Relaxed structures: InGa3As4

In InGa3As4, one Ga atom in 12 (site 1 of 3) was replaced by Al or Hg. All runs used one cell of 32 atoms, in which the atoms and the lattice relaxed.

InGa3As4 (Pm), relaxed in r2SCAN:
{"group": "Pm", "cell": {"a": 6.715, "b": 4.066, "c": 7.068, "beta": 90.0}, "sites": [["As", "1a", 0.3685, 0, 0.681], ["As", "1a", 0.893, 0, 0.335], ["As", "1b", 0.3644, 0.5, 0.1505], ["As", "1b", 0.8693, 0.5, 0.8326], ["Ga", "1a", 0.9999, 0, 0.6714], ["Ga", "1b", 0.4991, 0.5, 0.8328], ["Ga", "1b", 0, 0.5, 0.1622], ["In", "1a", 0.502, 0, 0.3344]]}

InGa3As4 (Pm), relaxed in PBEsol:
{"group": "Pm", "cell": {"a": 6.702, "b": 4.056, "c": 7.057, "beta": 90.0}, "sites": [["As", "1a", 0.1072, 0, 0.6649], ["As", "1a", 0.6315, 0, 0.3189], ["As", "1b", 0.1305, 0.5, 0.1675], ["As", "1b", 0.6357, 0.5, 0.8495], ["Ga", "1a", 0.0002, 0, 0.3287], ["Ga", "1b", 0.0008, 0.5, 0.8381], ["Ga", "1b", 0.5002, 0.5, 0.1673], ["In", "1a", 0.498, 0, 0.6651]]}

InGa3As4 (Pm), relaxed in r2SCAN+D3(BJ):
{"group": "Pm", "cell": {"a": 6.684, "b": 4.045, "c": 7.033, "beta": 90.01}, "sites": [["As", "1a", 0.3683, 0, 0.6811], ["As", "1a", 0.8931, 0, 0.3351], ["As", "1b", 0.3642, 0.5, 0.1504], ["As", "1b", 0.8692, 0.5, 0.8326], ["Ga", "1a", 0.9999, 0, 0.6715], ["Ga", "1b", 0.4993, 0.5, 0.8326], ["Ga", "1b", 0.9998, 0.5, 0.1621], ["In", "1a", 0.5022, 0, 0.3346]]}

InGa3As4 (Pm), relaxed in HSE12:
{"group": "Pm", "cell": {"a": 6.709, "b": 4.067, "c": 7.067, "beta": 90.01}, "sites": [["As", "1a", 0.3688, 0, 0.6805], ["As", "1a", 0.8922, 0, 0.3348], ["As", "1b", 0.365, 0.5, 0.1514], ["As", "1b", 0.8697, 0.5, 0.8326], ["Ga", "1a", 0.9998, 0, 0.6711], ["Ga", "1b", 0.4991, 0.5, 0.8328], ["Ga", "1b", 0.9998, 0.5, 0.1624], ["In", "1a", 0.5017, 0, 0.3344]]}

Al substituting for Ga (site 1 of 3) in InGa3As4 (Pm), 1 in 12, relaxed in r2SCAN:
32
Lattice="-6.7134 0 -7.0685 6.7156 0 -7.0706 6.7145 -8.1318 -0.001" pbc="T T T"
As 2.449 -2.034 -13.076
As 5.998 -8.131 -11.773
In 3.373 -4.069 -11.777
Ga 6.715 -8.13 -9.395
Ga -0.001 -4.063 -9.39
Ga 6.715 -4.067 -9.395
As 9.191 -8.131 -9.327
As 2.475 -4.065 -9.327
As -4.24 -0.001 -9.326
Ga 3.351 -6.099 -8.256
As 5.836 -6.099 -8.252
Ga 10.07 -6.099 -8.253
Ga -3.362 -2.033 -8.252
Ga 3.352 -2.033 -8.253
As 5.838 -2.035 -8.251
As -0.876 -2.031 -8.25
As 2.45 -6.099 -6.007
As 9.155 -6.099 -6.011
As 2.448 -2.032 -6.006
Ga 0.003 -6.099 -5.923
Al 6.711 -6.099 -5.92
Ga 0 -2.034 -5.92
Ga 6.714 -2.032 -5.921
In 10.086 -8.129 -4.709
As -0.717 -4.067 -4.702
In 3.373 -4.064 -4.706
As 5.999 -4.065 -4.7
In -3.342 -0.002 -4.705
As -0.716 0 -4.699
As 2.475 -4.067 -2.256
Ga -0.002 -0.003 -2.32
As 5.839 -6.099 -1.184

Al substituting for Ga (site 1 of 3) in InGa3As4 (Pm), 1 in 12, relaxed in PBEsol:
32
Lattice="-6.6951 0 -7.0516 6.6976 0 -7.054 6.6963 -8.1164 -0.0012" pbc="T T T"
As 2.443 -2.03 -13.044
As 5.982 -8.115 -11.744
In 3.363 -4.061 -11.749
Ga -0.001 -4.054 -9.366
Ga 6.697 -4.059 -9.373
Ga 0 0.001 -9.372
As 9.167 -8.115 -9.305
As 2.469 -4.057 -9.305
As -4.227 -0.001 -9.304
Ga 3.344 -6.087 -8.24
As 5.821 -6.087 -8.238
Ga 10.047 -6.087 -8.236
Ga -3.35 -2.029 -8.234
As -0.872 -2.027 -8.231
Ga 3.346 -2.029 -8.235
As 5.824 -2.031 -8.232
As 2.445 -6.087 -5.992
As 9.132 -6.087 -5.997
As 2.442 -2.028 -5.991
Ga 0 -6.087 -5.908
Al 6.687 -6.087 -5.907
Ga -0.004 -2.031 -5.906
Ga 6.692 -2.027 -5.907
In 10.058 -8.113 -4.697
As -0.716 -4.06 -4.69
In 3.363 -4.056 -4.694
As 5.981 -4.055 -4.686
In -3.334 -0.002 -4.693
As -0.715 -0.003 -4.685
As 2.47 -4.059 -2.251
Ga -0.002 -0.004 -2.313
As 5.826 -6.087 -1.182

Al substituting for Ga (site 1 of 3) in InGa3As4 (Pm), 1 in 12, relaxed in r2SCAN+D3(BJ):
32
Lattice="-6.6812 0 -7.0335 6.6842 0 -7.0364 6.6827 -8.0901 -0.0014" pbc="T T T"
As 2.437 -2.023 -13.013
As 5.972 -8.089 -11.714
In 3.359 -4.048 -11.719
Ga 6.683 -8.089 -9.349
As 9.147 -8.089 -9.281
Ga 0 -4.041 -9.343
As 2.463 -4.044 -9.281
Ga 6.683 -4.046 -9.349
As -4.22 -0.001 -9.28
Ga 3.337 -6.068 -8.218
As 5.809 -6.068 -8.213
Ga 10.025 -6.068 -8.215
Ga -3.344 -2.023 -8.213
As -0.872 -2.02 -8.209
Ga 3.338 -2.022 -8.214
As 5.811 -2.025 -8.211
As 2.438 -6.068 -5.979
As 9.111 -6.068 -5.984
As 2.436 -2.022 -5.978
Ga 0.003 -6.068 -5.894
Al 6.678 -6.068 -5.892
Ga -0.001 -2.024 -5.891
Ga 6.682 -2.021 -5.893
In 10.04 -8.087 -4.686
As -0.713 -4.046 -4.678
In 3.358 -4.043 -4.682
As 5.972 -4.044 -4.676
In -3.325 -0.002 -4.681
As -0.711 -0.001 -4.674
Ga -0.002 -0.004 -2.308
As 2.463 -4.046 -2.245
As 5.811 -6.068 -1.178

Al substituting for Ga (site 1 of 3) in InGa3As4 (Pm), 1 in 12, relaxed in HSE06:
32
Lattice="-6.7214 0 -7.0835 6.7236 0 -7.0855 6.7225 -8.1525 -0.001" pbc="T T T"
As 2.456 -2.038 -13.098
As 6 -8.152 -11.798
In 3.373 -4.079 -11.803
Ga 6.722 -8.151 -9.416
Ga -0.001 -4.074 -9.412
Ga 6.722 -4.077 -9.416
As 2.481 -4.076 -9.35
As -4.242 -0.001 -9.349
As 2.482 0.001 -9.349
Ga 3.356 -6.114 -8.272
As 5.847 -6.114 -8.268
Ga 10.081 -6.114 -8.27
Ga -3.366 -2.038 -8.269
As -0.875 -2.037 -8.268
Ga 3.356 -2.038 -8.27
As 5.848 -2.039 -8.269
As 2.456 -6.114 -6.014
As 9.167 -6.114 -6.018
As 2.455 -2.038 -6.013
Ga 0.001 -6.114 -5.934
Al 6.717 -6.114 -5.932
Ga -0.001 -2.039 -5.932
Ga 6.721 -2.037 -5.933
As 6.002 -8.151 -4.712
In 10.095 -8.149 -4.719
As -0.724 -4.077 -4.713
In 3.375 -4.075 -4.716
As 6.002 -4.078 -4.712
In -3.347 -0.001 -4.715
As 2.481 -4.077 -2.265
Ga -0.002 -0.002 -2.328
As 5.848 -6.114 -1.186

Al substituting for Ga (site 1 of 3) in InGa3As4 (Pm), 1 in 12, relaxed in HSE12:
32
Lattice="-6.7066 0 -7.0672 6.7088 0 -7.0693 6.7077 -8.1336 -0.0011" pbc="T T T"
As 2.451 -2.034 -13.067
As 5.986 -8.133 -11.771
In 3.367 -4.07 -11.775
Ga 6.707 -8.133 -9.395
Ga -0.001 -4.064 -9.39
Ga 6.707 -4.068 -9.395
As 2.475 -4.066 -9.329
As -4.233 -0.001 -9.328
As 2.476 0.001 -9.328
Ga 3.349 -6.1 -8.253
As 5.834 -6.1 -8.251
Ga 10.059 -6.1 -8.251
Ga 3.349 -2.033 -8.251
As 5.835 -2.035 -8.25
Ga -3.359 -2.033 -8.25
As -0.873 -2.032 -8.249
As 2.451 -6.1 -6
As 9.149 -6.1 -6.004
As 2.45 -2.033 -5.999
Ga 0.001 -6.1 -5.92
Al 6.703 -6.1 -5.919
Ga -0.001 -2.035 -5.918
Ga 6.707 -2.032 -5.919
In 10.073 -8.131 -4.708
As -0.722 -4.068 -4.702
In 3.368 -4.066 -4.705
As 5.988 -4.067 -4.701
In -3.34 -0.001 -4.704
As -0.72 0 -4.7
As 2.475 -4.067 -2.26
Ga -0.003 -0.002 -2.322
As 5.835 -6.1 -1.183

Hg substituting for Ga (site 1 of 3) in InGa3As4 (Pm), 1 in 12, relaxed in r2SCAN:
32
Lattice="-6.7592 0 -7.1154 6.7576 0 -7.1138 6.7584 -8.1169 0.0008" pbc="T T T"
As 2.443 -2.053 -13.163
As -0.687 -0.004 -11.867
In 3.447 -4.066 -11.84
Ga 6.75 -8.108 -9.479
Ga 6.75 -4.067 -9.479
As 9.232 -8.103 -9.361
Ga -0.009 -4.011 -9.438
As 2.47 -4.039 -9.402
As -4.289 -0.019 -9.403
As 5.806 -6.088 -8.449
Ga 3.351 -6.088 -8.348
Ga 10.193 -6.088 -8.28
As 5.864 -2.062 -8.275
Ga -3.387 -2.03 -8.297
As -0.895 -1.996 -8.276
Ga 3.372 -2.028 -8.296
As 2.494 -6.088 -6.055
Ga 0.035 -6.088 -5.986
Hg 6.707 -6.088 -6.001
As 9.31 -6.088 -6.047
Ga -0.006 -2.011 -5.956
As 2.444 -2.005 -6.048
Ga 6.752 -2.048 -5.956
As -0.686 -4.054 -4.753
In 10.206 -8.109 -4.724
In 3.376 -4.028 -4.702
In -3.382 -0.031 -4.703
As 5.977 -3.961 -4.644
As -0.781 -0.097 -4.645
Ga -0.008 -0.048 -2.324
As 2.475 -4.073 -2.247
As 5.919 -6.088 -1.21

Hg substituting for Ga (site 1 of 3) in InGa3As4 (Pm), 1 in 12, relaxed in PBEsol:
32
Lattice="-6.7419 0 -7.0937 6.7415 0 -7.0933 6.7417 -8.0931 0.0002" pbc="T T T"
As 2.438 -2.051 -13.123
In 3.444 -4.058 -11.804
As -0.682 -0.005 -11.832
Ga 6.734 -8.085 -9.451
Ga 6.734 -4.055 -9.451
Ga -0.008 -3.999 -9.412
As 2.465 -4.028 -9.376
As -4.277 -0.019 -9.377
As 9.21 -8.077 -9.33
As 5.795 -6.07 -8.416
Ga 3.345 -6.07 -8.324
Ga 10.175 -6.07 -8.254
As 5.851 -2.056 -8.254
Ga -3.374 -2.024 -8.274
As -0.891 -1.99 -8.255
Ga 3.368 -2.023 -8.274
Ga 0.036 -6.07 -5.969
As 2.491 -6.07 -6.035
Hg 6.683 -6.07 -5.982
As 9.271 -6.07 -6.03
As 2.438 -1.995 -6.03
Ga -0.009 -2.001 -5.94
Ga 6.733 -2.045 -5.94
In 10.186 -8.082 -4.71
As -0.682 -4.042 -4.739
In 3.364 -4.013 -4.685
In -3.377 -0.034 -4.685
As 5.961 -3.96 -4.637
As -0.781 -0.086 -4.637
Ga -0.008 -0.048 -2.319
As 2.469 -4.062 -2.237
As 5.908 -6.07 -1.208

Hg substituting for Ga (site 1 of 3) in InGa3As4 (Pm), 1 in 12, relaxed in r2SCAN+D3(BJ):
32
Lattice="-6.7278 0 -7.0798 6.7266 0 -7.0786 6.7272 -8.0716 0.0006" pbc="T T T"
As 2.431 -2.043 -13.099
In 3.434 -4.043 -11.779
As -0.681 -0.005 -11.808
Ga 6.72 -8.064 -9.432
Ga -0.008 -3.988 -9.39
As 2.457 -4.016 -9.355
Ga 6.72 -4.043 -9.432
As -4.27 -0.02 -9.356
As 9.189 -8.057 -9.313
As 5.777 -6.054 -8.41
Ga 3.336 -6.054 -8.307
Ga -3.369 -2.019 -8.257
Ga 3.359 -2.017 -8.256
Ga 10.149 -6.054 -8.24
As 5.836 -2.051 -8.235
As -0.891 -1.984 -8.235
Ga 0.035 -6.054 -5.957
As 2.482 -6.054 -6.027
Hg 6.672 -6.054 -5.974
As 9.264 -6.054 -6.018
As 2.431 -1.992 -6.019
Ga -0.006 -1.997 -5.929
Ga 6.721 -2.038 -5.928
In 10.162 -8.064 -4.699
As -0.681 -4.031 -4.729
In 3.36 -4.005 -4.677
In -3.367 -0.031 -4.678
As 5.949 -3.94 -4.62
As -0.778 -0.096 -4.62
Ga -0.007 -0.047 -2.311
As 2.462 -4.051 -2.234
As 5.892 -6.054 -1.204

Hg substituting for Ga (site 1 of 3) in InGa3As4 (Pm), 1 in 12, relaxed in HSE06:
32
Lattice="-6.7593 0 -7.125 6.7573 0 -7.123 6.7583 -8.1576 0.001" pbc="T T T"
As 2.447 -2.061 -13.174
In 3.439 -4.084 -11.863
As -0.695 -0.001 -11.882
Ga 6.746 -8.148 -9.487
Ga 6.746 -4.088 -9.487
Ga -0.012 -4.033 -9.451
As 9.237 -8.145 -9.38
As 2.475 -4.061 -9.418
As -4.283 -0.018 -9.419
Ga 3.352 -6.118 -8.359
As 5.816 -6.118 -8.447
Ga 10.187 -6.118 -8.298
As 5.868 -2.07 -8.287
Ga -3.389 -2.041 -8.313
As -0.89 -2.009 -8.288
Ga 3.369 -2.038 -8.312
As 2.496 -6.118 -6.056
Ga 0.03 -6.118 -5.987
Hg 6.712 -6.118 -5.992
As 9.315 -6.118 -6.049
Ga 6.748 -2.053 -5.955
Ga -0.01 -2.026 -5.956
As 2.448 -2.018 -6.05
As -0.694 -4.078 -4.758
In 10.198 -8.152 -4.738
In 3.375 -4.05 -4.717
As 5.978 -3.984 -4.658
As -0.78 -0.095 -4.659
In -3.383 -0.029 -4.718
As 2.48 -4.092 -2.257
Ga -0.011 -0.046 -2.327
As 5.92 -6.118 -1.21
